Relaxed structures: MgZnO2

In MgZnO2, every Zn atom was replaced by Co, Cu or Sn. Each began in the structure of MgZnO2, and the atoms and the lattice relaxed within its symmetry.

MgCoO2 (P3m1), spin-polarized, not the ground state, relaxed in PBE (VASP):
{"group": "P3m1", "cell": {"a": 3.275, "c": 5.182}, "sites": [["Co", "1b", "1/3", "2/3", 0.003], ["Mg", "1a", 0, 0, 0.5118], ["O", "1a", 0, 0, 0.1252], ["O", "1b", "1/3", "2/3", 0.6195]]}

MgSnO2 (P3m1), unstable to distortion according to a learned potential, relaxed in PBE (VASP):
{"group": "P3m1", "cell": {"a": 3.369, "c": 6.522}, "sites": [["Mg", "1a", 0, 0, 0.5062], ["O", "1a", 0, 0, 0.1818], ["O", "1b", "1/3", "2/3", 0.5596], ["Sn", "1b", "1/3", "2/3", 0.012]]}

MgSnO2 (P3m1), held on the lattice of MgZnO2, relaxed in PBE (VASP):
{"group": "P3m1", "cell": {"a": 3.3, "c": 5.208}, "sites": [["Mg", "1a", 0, 0, 0.5395], ["O", "1a", 0, 0, 0.1772], ["O", "1b", "1/3", "2/3", 0.5448], ["Sn", "1b", "1/3", "2/3", 0.998]]}
